Computed properties of SnSiS4 (P3m1)

SnSiS4 was built from SnGeS4 (P3m1; itself made from SnS2 by substitution) by replacing Ge by Si.

How was it computed?
We optimised the atoms and lattice with plane-wave r2SCAN+D3(BJ) in VASP, keeping the symmetry. We then ran G0W0@PBE (VASP) and r2SCAN (GPAW) on the result. For comparison we relaxed it with PBE+D3(BJ) (GPAW).

Computing times, on virtual CPUs of a shared server
Method | k-points | One run
r2SCAN+D3(BJ) (VASP) | 9×9×3 | not given
r2SCAN+D3(BJ) (GPAW) | 9×9×3 | 1.8 min on 2 CPUs
PBE+D3(BJ) (GPAW) | 9×9×3 | 76 s on 2 CPUs
r2SCAN (GPAW) | 9×9×3 | 1.7 min on 2 CPUs
HSE06 (VASP) | 5×5×1 | not given
G0W0@PBE (VASP) | 4×4×1 | not given
One run is the wall time to compute the 6-atom cell from scratch, at fixed geometry with those k-points, plus any analysis of its bands, orbitals and charges, which differs between methods.

The G0W0@PBE gap is rough, as its k-mesh is coarse. The formation energy's elemental references include the S8 molecule. In r2SCAN+D3(BJ), the valence edge lies off the points of symmetry and was only roughly located, which at times puts the hole mass 10% or more off.

Where are the atoms?
data_SnSiS4
_symmetry_space_group_name_H-M 'P3m1'
_symmetry_Int_Tables_number 156
_cell_length_a 3.465
_cell_length_b 3.465
_cell_length_c 11.837
_cell_angle_alpha 90
_cell_angle_beta 90
_cell_angle_gamma 120
loop_
_atom_site_label
_atom_site_fract_x
_atom_site_fract_y
_atom_site_fract_z
S1 0.6667 0.3333 0.7542
S2 0.3333 0.6667 0.2317
S3 0 0 0.0181
S4 0 0 0.496
Si1 0.6667 0.3333 0.1249
Sn1 0.3333 0.6667 0.6251

Si has 6 S at 2.37 Å; Sn has 6 S at 2.52 Å.

What does the calculation predict?
Property | r2SCAN+D3(BJ) | G0W0@PBE | PBE+D3(BJ) | r2SCAN
Band gap (eV) | 1.20 | 1.73 | 0.80 | 1.19
Formation energy (eV/atom) | −0.569 | n/a | −0.560 | n/a
Volume per atom (Å³) | 20.52 | n/a | 20.14 | n/a
Harmonic-mean electron mass (m_e) | 0.449 | n/a | 0.439 | 0.451
Harmonic-mean hole mass (m_e) | 0.80 | n/a | 0.71 | 0.69

In r2SCAN+D3(BJ) the gap is indirect; the valence edge is mainly S p; the conduction edge is mainly Si s and S p. In GPAW, r2SCAN+D3(BJ) gives a harmonic-mean hole mass of 0.69 m_e.